Relaxed structures: Cd5ZnSe6

One point defect at a time was put into Cd5ZnSe6: Se vacancy (site 4 of 6); Se vacancy (site 5 of 6). The perfect cell has 24 atoms. Its lattice was held, and the atoms relaxed.

Cd5ZnSe6 (P1), relaxed in HSE06 (our DFT code):
24
Lattice="-0.0027 4.2846 7.0086 0.0023 4.2846 -7.0086 -11.1773 -2.1417 0.004" pbc="T T T"
Se -6.223 2.142 -4.338
Se -2.335 4.285 -4.316
Cd -8.759 2.143 -3.504
Zn -1.24 2.142 -3.514
Cd -4.886 4.285 -3.507
Se -1.262 2.142 -1.024
Se -1.262 6.427 -1.024
Se -8.7 2.143 -0.85
Se -4.932 0 -0.849
Se -4.933 4.285 -0.849
Cd -9.995 0 -0.007
Cd -2.433 0 0.019
Cd -6.203 2.143 0.02
Cd -9.995 4.285 -0.007
Cd -2.433 4.285 0.019
Cd -6.204 6.427 0.02
Se -10.089 0.001 2.655
Se -6.225 2.142 2.671
Se -10.089 4.285 2.655
Se -2.338 4.285 2.693
Cd -8.761 2.143 3.505
Zn -1.243 2.142 3.495
Cd -4.889 4.285 3.501
Se -8.702 2.143 6.158

Cd5ZnSe6 (P1), relaxed in LDA (CP2K):
24
Lattice="-0.004 4.2017 6.9016 0.0029 4.2018 -6.9016 -10.97 -2.0995 0.0055" pbc="T T T"
Se -6.109 2.101 -4.274
Se -2.279 4.203 -4.242
Zn -1.223 2.102 -3.46
Cd -4.788 4.202 -3.453
Cd -8.599 2.102 -3.449
Se -1.243 2.101 -1.023
Se -1.244 6.303 -1.023
Se -4.834 0 -0.84
Se -8.539 2.102 -0.841
Se -4.834 4.202 -0.84
Cd -9.817 0.001 -0.001
Cd -2.381 0 0.034
Cd -6.088 2.101 0.023
Cd -9.818 4.203 -0.001
Cd -2.381 4.202 0.034
Cd -6.088 6.303 0.023
Se -9.916 0.001 2.614
Se -6.112 2.101 2.628
Se -9.917 4.203 2.614
Se -2.282 4.203 2.659
Zn -1.226 2.102 3.442
Cd -4.792 4.202 3.448
Cd -8.602 2.102 3.452
Se -8.542 2.102 6.061

A neutral Se vacancy (site 4 of 6) in Cd5ZnSe6 (P1), 24-atom cell, relaxed in HSE06 (our DFT code):
23
Lattice="-0.0027 4.2846 7.0086 0.0023 4.2846 -7.0086 -11.1773 -2.1417 0.004" pbc="T T T"
Se -2.315 4.265 -4.404
Cd -4.929 4.033 -3.705
Zn -1.259 2.089 -3.586
Cd -9.373 2.149 -3.313
Se -1.206 2.125 -1.08
Se -1.236 6.435 -1.056
Se -5.014 -0.064 -0.975
Se -4.996 4.331 -0.965
Se -8.68 2.144 -0.822
Se -8.448 6.423 -0.624
Cd -2.516 0.019 -0.108
Cd -2.485 4.258 -0.126
Cd -9.939 -0.061 -0.007
Cd -6.09 2.133 -0.008
Cd -9.955 4.346 -0.02
Cd -5.876 6.421 0.721
Se -6.137 2.143 2.646
Se -2.395 4.294 2.588
Se -10.103 0.124 2.681
Se -10.057 4.166 2.671
Cd -5.009 4.613 3.267
Zn -1.32 2.183 3.462
Cd -8.568 2.131 3.716

A neutral Se vacancy (site 4 of 6) in Cd5ZnSe6 (P1), 24-atom cell, relaxed in PBEsol (our DFT code):
23
Lattice="-0.0042 4.2373 6.9368 0.0025 4.2373 -6.9367 -11.0591 -2.1165 0.0054" pbc="T T T"
Se -2.295 4.215 -4.354
Cd -4.907 3.889 -3.72
Zn -1.242 2.073 -3.555
Cd -9.296 2.133 -3.278
Se -1.192 2.104 -1.078
Se -4.975 -0.063 -0.966
Se -4.961 4.31 -0.977
Se -1.228 6.368 -1.049
Se -8.574 2.126 -0.809
Se -8.326 6.358 -0.59
Cd -2.495 0.025 -0.101
Cd -2.474 4.21 -0.132
Cd -9.831 -0.056 -0.006
Cd -6.012 2.13 0.013
Cd -9.85 4.304 -0.023
Cd -5.793 6.358 0.733
Se -6.047 2.11 2.64
Se -9.951 4.106 2.643
Se -2.37 4.251 2.557
Se -10.013 0.147 2.656
Cd -4.956 4.579 3.23
Zn -1.318 2.156 3.428
Cd -8.461 2.11 3.696

A neutral Se vacancy (site 4 of 6) in Cd5ZnSe6 (P1), 24-atom cell, relaxed in r2SCAN (our DFT code):
23
Lattice="-0.0043 4.2704 6.9913 0.0038 4.2705 -6.9913 -11.1558 -2.1346 0.0065" pbc="T T T"
Se -2.308 4.248 -4.384
Cd -4.946 3.928 -3.736
Zn -1.253 2.083 -3.583
Cd -9.381 2.146 -3.308
Se -1.199 2.12 -1.091
Se -1.234 6.416 -1.064
Se -5.006 -0.06 -0.971
Se -4.994 4.333 -0.978
Se -8.648 2.141 -0.826
Se -8.414 6.406 -0.596
Cd -2.508 0.023 -0.1
Cd -2.488 4.243 -0.131
Cd -9.919 -0.053 -0.003
Cd -6.066 2.142 0.012
Cd -9.937 4.331 -0.021
Cd -5.853 6.407 0.732
Se -2.391 4.283 2.584
Se -10.102 0.142 2.68
Se -6.105 2.128 2.659
Se -10.043 4.138 2.667
Cd -5.005 4.623 3.258
Zn -1.328 2.177 3.454
Cd -8.535 2.124 3.724

A neutral Se vacancy (site 4 of 6) in Cd5ZnSe6 (P1), 24-atom cell, relaxed in LDA (CP2K):
23
Lattice="-0.004 4.2017 6.9016 0.0029 4.2018 -6.9016 -10.97 -2.0995 0.0055" pbc="T T T"
Se -2.289 4.175 -4.328
Cd -4.885 3.821 -3.695
Zn -1.231 2.058 -3.537
Cd -9.16 2.116 -3.282
Se -1.181 2.084 -1.078
Se -4.938 -0.068 -0.967
Se -4.92 4.271 -0.969
Se -1.22 6.314 -1.046
Se -8.491 2.107 -0.81
Se -8.259 6.303 -0.593
Cd -2.475 0.025 -0.093
Cd -2.447 4.172 -0.117
Cd -9.753 -0.05 0
Cd -5.955 2.106 0.032
Cd -9.771 4.26 -0.022
Cd -5.771 6.302 0.72
Se -9.945 0.147 2.642
Se -5.974 2.095 2.641
Se -9.87 4.07 2.626
Se -2.36 4.217 2.554
Cd -4.938 4.6 3.201
Zn -1.325 2.131 3.414
Cd -8.382 2.089 3.662

A neutral Se vacancy (site 5 of 6) in Cd5ZnSe6 (P1), 24-atom cell, relaxed in HSE06 (our DFT code):
23
Lattice="-0.0027 4.2846 7.0086 0.0023 4.2846 -7.0086 -11.1773 -2.1417 0.004" pbc="T T T"
Se -6.243 2.143 -4.338
Se -2.333 4.336 -4.29
Cd -8.784 2.157 -3.458
Cd -4.909 4.266 -3.45
Se -4.744 0.064 -0.797
Se -8.841 1.978 -0.804
Se -4.839 4.215 -0.782
Se -1.319 6.433 -0.839
Cd -9.925 4.288 -0.113
Cd -10.63 -0.026 -0.031
Cd -2.133 0.517 -0.027
Cd -6.277 2.087 0.016
Cd -2.215 3.883 -0.015
Cd -6.124 6.463 -0.004
Se -10.037 4.272 2.609
Se -10.109 0.004 2.68
Se -6.233 2.14 2.705
Se -2.33 4.229 2.717
Zn -1.26 6.428 2.802
Cd -4.91 4.302 3.548
Cd -8.769 2.117 3.588
Zn -1.152 2.125 3.713
Se -8.758 2.28 6.235

A neutral Se vacancy (site 5 of 6) in Cd5ZnSe6 (P1), 24-atom cell, relaxed in PBEsol (our DFT code):
23
Lattice="-0.0042 4.2373 6.9368 0.0025 4.2373 -6.9367 -11.0591 -2.1165 0.0054" pbc="T T T"
Se -6.183 2.121 -4.296
Se -2.304 4.301 -4.245
Cd -8.698 2.14 -3.419
Cd -4.853 4.219 -3.41
Se -4.673 0.068 -0.788
Se -8.76 1.948 -0.788
Se -4.763 4.166 -0.765
Se -1.327 6.363 -0.816
Cd -9.826 4.25 -0.118
Cd -10.558 -0.015 -0.039
Cd -2.089 0.524 -0.023
Cd -6.212 2.065 0.011
Cd -2.15 3.781 -0.019
Cd -6.051 6.393 -0.011
Se -10.016 0.009 2.644
Se -9.93 4.226 2.578
Se -6.175 2.114 2.679
Se -2.303 4.17 2.687
Zn -1.251 6.357 2.756
Cd -4.856 4.255 3.508
Cd -8.684 2.093 3.561
Zn -1.144 2.11 3.691
Se -8.673 2.282 6.185

A neutral Se vacancy (site 5 of 6) in Cd5ZnSe6 (P1), 24-atom cell, relaxed in r2SCAN (our DFT code):
23
Lattice="-0.0043 4.2704 6.9913 0.0038 4.2705 -6.9913 -11.1558 -2.1346 0.0065" pbc="T T T"
Se -6.235 2.137 -4.324
Se -2.318 4.324 -4.276
Cd -8.773 2.155 -3.446
Cd -4.89 4.251 -3.437
Se -4.721 0.068 -0.789
Se -8.832 1.967 -0.794
Se -4.812 4.198 -0.77
Se -1.328 6.412 -0.839
Cd -9.911 4.28 -0.111
Cd -10.644 -0.021 -0.043
Cd -2.11 0.529 -0.034
Cd -6.269 2.081 0.017
Cd -2.178 3.823 -0.027
Cd -6.105 6.442 -0.006
Se -10.032 4.258 2.609
Se -10.105 0.007 2.67
Se -6.227 2.132 2.706
Se -2.318 4.213 2.71
Zn -1.264 6.406 2.781
Cd -4.894 4.289 3.539
Cd -8.759 2.109 3.587
Zn -1.149 2.124 3.712
Se -8.745 2.289 6.233

A neutral Se vacancy (site 5 of 6) in Cd5ZnSe6 (P1), 24-atom cell, relaxed in LDA (CP2K):
23
Lattice="-0.004 4.2017 6.9016 0.0029 4.2018 -6.9016 -10.97 -2.0995 0.0055" pbc="T T T"
Se -6.133 2.103 -4.275
Se -2.282 4.274 -4.225
Cd -8.63 2.125 -3.405
Cd -4.81 4.185 -3.391
Se -4.63 0.067 -0.789
Se -8.693 1.929 -0.789
Se -4.717 4.129 -0.763
Se -1.321 6.309 -0.814
Cd -9.749 4.216 -0.11
Cd -10.483 -0.013 -0.042
Cd -2.065 0.524 -0.021
Cd -6.164 2.047 0.009
Cd -2.118 3.727 -0.022
Cd -5.997 6.339 -0.005
Se -9.943 0.011 2.621
Se -9.854 4.19 2.565
Se -6.128 2.095 2.658
Se -2.281 4.128 2.67
Zn -1.247 6.304 2.774
Cd -8.615 2.075 3.545
Cd -4.813 4.216 3.487
Zn -1.138 2.096 3.677
Se -8.604 2.269 6.153
